Relaxed structures: MgAu2Al

In MgAu2Al, every Mg atom was replaced by Zn, Cd or In. Each began in the structure of MgAu2Al, and the atoms and the lattice relaxed within its symmetry.

MgAu2Al (P4/mmm), relaxed in r2SCAN (our DFT code):
{"group": "P4/mmm", "cell": {"a": 3.17, "c": 6.682}, "sites": [["Al", "1b", 0, 0, 0.5], ["Au", "2h", 0.5, 0.5, 0.27], ["Mg", "1a", 0, 0, 0]]}

MgAu2Al (P4/mmm), relaxed in PBEsol (our DFT code):
{"group": "P4/mmm", "cell": {"a": 3.163, "c": 6.647}, "sites": [["Al", "1b", 0, 0, 0.5], ["Au", "2h", 0.5, 0.5, 0.2703], ["Mg", "1a", 0, 0, 0]]}

MgAu2Al (P4/mmm), relaxed in LDA (VASP):
{"group": "P4/mmm", "cell": {"a": 3.137, "c": 6.587}, "sites": [["Al", "1b", 0, 0, 0.5], ["Au", "2h", 0.5, 0.5, 0.2688], ["Mg", "1a", 0, 0, 0]]}

MgAu2Al (P4/mmm), relaxed in SCAN+rVV10 (VASP):
{"group": "P4/mmm", "cell": {"a": 3.124, "c": 6.595}, "sites": [["Al", "1b", 0, 0, 0.5], ["Au", "2h", 0.5, 0.5, 0.2711], ["Mg", "1a", 0, 0, 0]]}

MgAu2Al (P4/mmm), relaxed in r2SCAN+SOC (our DFT code):
{"group": "P4/mmm", "cell": {"a": 3.163, "c": 6.657}, "sites": [["Al", "1b", 0, 0, 0.5], ["Au", "2h", 0.5, 0.5, 0.2714], ["Mg", "1a", 0, 0, 0]]}

MgAu2Al (P4/mmm), relaxed in HSE06 (our DFT code):
{"group": "P4/mmm", "cell": {"a": 3.208, "c": 6.575}, "sites": [["Al", "1b", 0, 0, 0.5], ["Au", "2h", 0.5, 0.5, 0.2697], ["Mg", "1a", 0, 0, 0]]}

ZnAu2Al (P4/mmm), relaxed in r2SCAN (our DFT code):
{"group": "P4/mmm", "cell": {"a": 3.224, "c": 6.078}, "sites": [["Al", "1b", 0, 0, 0.5], ["Au", "2h", 0.5, 0.5, 0.2548], ["Zn", "1a", 0, 0, 0]]}

ZnAu2Al (P4/mmm), relaxed in PBEsol (our DFT code):
{"group": "P4/mmm", "cell": {"a": 3.216, "c": 6.024}, "sites": [["Al", "1b", 0, 0, 0.5], ["Au", "2h", 0.5, 0.5, 0.2542], ["Zn", "1a", 0, 0, 0]]}

ZnAu2Al (P4/mmm), relaxed in LDA (VASP):
{"group": "P4/mmm", "cell": {"a": 3.195, "c": 5.966}, "sites": [["Al", "1b", 0, 0, 0.5], ["Au", "2h", 0.5, 0.5, 0.2536], ["Zn", "1a", 0, 0, 0]]}

ZnAu2Al (P4/mmm), relaxed in SCAN+rVV10 (VASP):
{"group": "P4/mmm", "cell": {"a": 3.18, "c": 6.019}, "sites": [["Al", "1b", 0, 0, 0.5], ["Au", "2h", 0.5, 0.5, 0.2558], ["Zn", "1a", 0, 0, 0]]}

ZnAu2Al (P4/mmm), relaxed in r2SCAN+SOC (our DFT code):
{"group": "P4/mmm", "cell": {"a": 3.211, "c": 6.08}, "sites": [["Al", "1b", 0, 0, 0.5], ["Au", "2h", 0.5, 0.5, 0.2555], ["Zn", "1a", 0, 0, 0]]}

ZnAu2Al (P4/mmm), relaxed in HSE06 (our DFT code):
{"group": "P4/mmm", "cell": {"a": 3.171, "c": 6.348}, "sites": [["Al", "1b", 0, 0, 0.5], ["Au", "2h", 0.5, 0.5, 0.2579], ["Zn", "1a", 0, 0, 0]]}

CdAu2Al (P4/mmm), relaxed in r2SCAN (our DFT code):
{"group": "P4/mmm", "cell": {"a": 3.159, "c": 6.97}, "sites": [["Al", "1b", 0, 0, 0.5], ["Au", "2h", 0.5, 0.5, 0.282], ["Cd", "1a", 0, 0, 0]]}

CdAu2Al (P4/mmm), relaxed in PBEsol (our DFT code):
{"group": "P4/mmm", "cell": {"a": 3.153, "c": 6.86}, "sites": [["Al", "1b", 0, 0, 0.5], ["Au", "2h", 0.5, 0.5, 0.2811], ["Cd", "1a", 0, 0, 0]]}

CdAu2Al (P4/mmm), relaxed in LDA (VASP):
{"group": "P4/mmm", "cell": {"a": 3.178, "c": 6.596}, "sites": [["Al", "1b", 0, 0, 0.5], ["Au", "2h", 0.5, 0.5, 0.2809], ["Cd", "1a", 0, 0, 0]]}

CdAu2Al (P4/mmm), relaxed in SCAN+rVV10 (VASP):
{"group": "P4/mmm", "cell": {"a": 3.124, "c": 6.884}, "sites": [["Al", "1b", 0, 0, 0.5], ["Au", "2h", 0.5, 0.5, 0.2839], ["Cd", "1a", 0, 0, 0]]}

CdAu2Al (P4/mmm), relaxed in r2SCAN+SOC (our DFT code):
{"group": "P4/mmm", "cell": {"a": 3.16, "c": 6.912}, "sites": [["Al", "1b", 0, 0, 0.5], ["Au", "2h", 0.5, 0.5, 0.283], ["Cd", "1a", 0, 0, 0]]}

CdAu2Al (P4/mmm), relaxed in HSE06 (our DFT code):
{"group": "P4/mmm", "cell": {"a": 3.223, "c": 6.741}, "sites": [["Al", "1b", 0, 0, 0.5], ["Au", "2h", 0.5, 0.5, 0.2834], ["Cd", "1a", 0, 0, 0]]}

InAu2Al (P4/mmm), unstable to distortion according to a learned potential, relaxed in r2SCAN (our DFT code):
{"group": "P4/mmm", "cell": {"a": 3.08, "c": 7.827}, "sites": [["Al", "1b", 0, 0, 0.5], ["Au", "2h", 0.5, 0.5, 0.2937], ["In", "1a", 0, 0, 0]]}

InAu2Al (P4/mmm), unstable to distortion according to a learned potential, relaxed in PBEsol (our DFT code):
{"group": "P4/mmm", "cell": {"a": 3.111, "c": 7.521}, "sites": [["Al", "1b", 0, 0, 0.5], ["Au", "2h", 0.5, 0.5, 0.291], ["In", "1a", 0, 0, 0]]}

InAu2Al (P4/mmm), unstable to distortion according to a learned potential, relaxed in LDA (VASP):
{"group": "P4/mmm", "cell": {"a": 3.071, "c": 7.522}, "sites": [["Al", "1b", 0, 0, 0.5], ["Au", "2h", 0.5, 0.5, 0.2898], ["In", "1a", 0, 0, 0]]}

InAu2Al (P4/mmm), unstable to distortion according to a learned potential, relaxed in SCAN+rVV10 (VASP):
{"group": "P4/mmm", "cell": {"a": 3.048, "c": 7.654}, "sites": [["Al", "1b", 0, 0, 0.5], ["Au", "2h", 0.5, 0.5, 0.2921], ["In", "1a", 0, 0, 0]]}

InAu2Al (P4/mmm), unstable to distortion according to a learned potential, relaxed in r2SCAN+SOC (our DFT code):
{"group": "P4/mmm", "cell": {"a": 3.072, "c": 7.78}, "sites": [["Al", "1b", 0, 0, 0.5], ["Au", "2h", 0.5, 0.5, 0.2927], ["In", "1a", 0, 0, 0]]}

InAu2Al (P4/mmm), unstable to distortion according to a learned potential, relaxed in HSE06 (our DFT code):
{"group": "P4/mmm", "cell": {"a": 3.091, "c": 7.827}, "sites": [["Al", "1b", 0, 0, 0.5], ["Au", "2h", 0.5, 0.5, 0.2935], ["In", "1a", 0, 0, 0]]}

ZnAu2Al (P4/mmm), held on the lattice of MgAu2Al, relaxed in r2SCAN (our DFT code):
{"group": "P4/mmm", "cell": {"a": 3.17, "c": 6.68}, "sites": [["Al", "1b", 0, 0, 0.5], ["Au", "2h", 0.5, 0.5, 0.2578], ["Zn", "1a", 0, 0, 0]]}

ZnAu2Al (P4/mmm), held on the lattice of MgAu2Al, relaxed in PBEsol (our DFT code):
{"group": "P4/mmm", "cell": {"a": 3.163, "c": 6.647}, "sites": [["Al", "1b", 0, 0, 0.5], ["Au", "2h", 0.5, 0.5, 0.2571], ["Zn", "1a", 0, 0, 0]]}

ZnAu2Al (P4/mmm), held on the lattice of MgAu2Al, relaxed in LDA (VASP):
{"group": "P4/mmm", "cell": {"a": 3.136, "c": 6.591}, "sites": [["Al", "1b", 0, 0, 0.5], ["Au", "2h", 0.5, 0.5, 0.2557], ["Zn", "1a", 0, 0, 0]]}

ZnAu2Al (P4/mmm), held on the lattice of MgAu2Al, relaxed in SCAN+rVV10 (VASP):
{"group": "P4/mmm", "cell": {"a": 3.124, "c": 6.594}, "sites": [["Al", "1b", 0, 0, 0.5], ["Au", "2h", 0.5, 0.5, 0.2593], ["Zn", "1a", 0, 0, 0]]}

ZnAu2Al (P4/mmm), held on the lattice of MgAu2Al, relaxed in r2SCAN+SOC (our DFT code):
{"group": "P4/mmm", "cell": {"a": 3.164, "c": 6.655}, "sites": [["Al", "1b", 0, 0, 0.5], ["Au", "2h", 0.5, 0.5, 0.2588], ["Zn", "1a", 0, 0, 0]]}

ZnAu2Al (P4/mmm), held on the lattice of MgAu2Al, relaxed in HSE06 (our DFT code):
{"group": "P4/mmm", "cell": {"a": 3.207, "c": 6.577}, "sites": [["Al", "1b", 0, 0, 0.5], ["Au", "2h", 0.5, 0.5, 0.2608], ["Zn", "1a", 0, 0, 0]]}
